Relaxed structures: BaNiSnGe2

Films of BaNiSnGe2 with (100) faces were cut to different thicknesses. Each has the bulk's composition, and bare surfaces. Indices refer to the conventional cell of the ordered crystal (I4mm). The in-plane lattice was held at the bulk's, and all atoms relaxed.

The (100) surface of BaNiSnGe2 (I4mm), 4.6 Å film, relaxed in r2SCAN:
10
Lattice="4.617 0 0 0 10.3742 0 0 0 15.2835" pbc="T T F"
Ge 0 2.553 6.148
Ba 2.308 5.299 6.126
Sn 2.308 0.834 6.424
Ge 0 7.985 6.694
Ni 2.308 8.712 7.055
Ni 0 3.525 8.228
Ge 2.308 2.798 8.589
Sn 0 6.021 8.86
Ge 2.308 7.74 9.135
Ba 0 0.112 9.158

The (100) surface of BaNiSnGe2 (I4mm), 4.6 Å film, relaxed in PBEsol:
10
Lattice="4.5667 0 0 0 10.2601 0 0 0 15.2835" pbc="T T F"
Ge 0 2.534 6.144
Ba 2.283 5.25 6.16
Sn 2.283 0.808 6.408
Ge 0 7.903 6.712
Ni 2.283 8.61 7.05
Ni 0 3.48 8.233
Ge 2.283 2.773 8.572
Sn 0 5.938 8.876
Ba 0 0.12 9.124
Ge 2.283 7.664 9.139

The (100) surface of BaNiSnGe2 (I4mm), 6.9 Å film, relaxed in r2SCAN:
15
Lattice="4.617 0 0 0 10.3742 0 0 0 17.567" pbc="T T F"
Sn 2.308 0.982 6.348
Ba 2.308 5.173 6.308
Ge 0 2.674 6.519
Ge 0 7.986 6.467
Ni 2.308 8.764 6.738
Ge 2.308 2.548 8.783
Ni 0 3.479 8.783
Sn 0 6.065 8.783
Ge 2.308 7.724 8.783
Ba 0 10.365 8.783
Ni 2.308 8.764 10.829
Ge 0 2.674 11.048
Ge 0 7.986 11.1
Sn 2.308 0.982 11.219
Ba 2.308 5.173 11.259

The (100) surface of BaNiSnGe2 (I4mm), 6.9 Å film, relaxed in PBEsol:
15
Lattice="4.5667 0 0 0 10.2601 0 0 0 17.567" pbc="T T F"
Sn 2.283 0.944 6.357
Ba 2.283 5.111 6.352
Ge 0 2.65 6.538
Ge 0 7.915 6.463
Ni 2.283 8.658 6.717
Ge 2.283 2.513 8.783
Ni 0 3.447 8.783
Sn 0 5.999 8.783
Ge 2.283 7.672 8.783
Ba 0 10.257 8.783
Ni 2.283 8.658 10.85
Ge 0 2.65 11.029
Ge 0 7.915 11.103
Sn 2.283 0.944 11.21
Ba 2.283 5.111 11.215

The (100) surface of BaNiSnGe2 (I4mm), 9.1 Å film, relaxed in r2SCAN:
20
Lattice="4.617 0 0 0 10.3742 0 0 0 19.8504" pbc="T T F"
Ba 2.308 5.206 6.222
Sn 2.308 0.963 6.352
Ge 0 2.676 6.513
Ge 0 7.946 6.459
Ni 2.308 8.777 6.779
Sn 0 6.126 8.649
Ge 2.308 2.595 8.694
Ni 0 3.51 8.75
Ba 0 10.349 8.823
Ge 2.308 7.807 8.863
Ge 0 2.62 10.987
Ba 2.308 5.162 11.027
Ni 2.308 8.697 11.1
Sn 2.308 0.939 11.202
Ge 0 7.782 11.156
Ni 0 3.59 13.071
Ge 2.308 7.863 13.337
Ge 2.308 2.759 13.391
Sn 0 6.15 13.499
Ba 0 0.019 13.628

The (100) surface of BaNiSnGe2 (I4mm), 9.1 Å film, relaxed in PBEsol:
20
Lattice="4.5667 0 0 0 10.2601 0 0 0 19.8504" pbc="T T F"
Ba 2.283 5.154 6.291
Sn 2.283 0.933 6.373
Ge 0 2.652 6.54
Ge 0 7.876 6.486
Ni 2.283 8.674 6.778
Ge 2.283 2.567 8.71
Sn 0 6.042 8.67
Ni 0 3.473 8.767
Ba 0 10.24 8.83
Ge 2.283 7.728 8.868
Ge 0 2.598 10.982
Ba 2.283 5.11 11.02
Ge 0 7.697 11.14
Ni 2.283 8.603 11.083
Sn 2.283 0.912 11.18
Ni 0 3.543 13.073
Ge 2.283 7.782 13.31
Ge 2.283 2.746 13.365
Sn 0 6.063 13.477
Ba 0 0.024 13.56
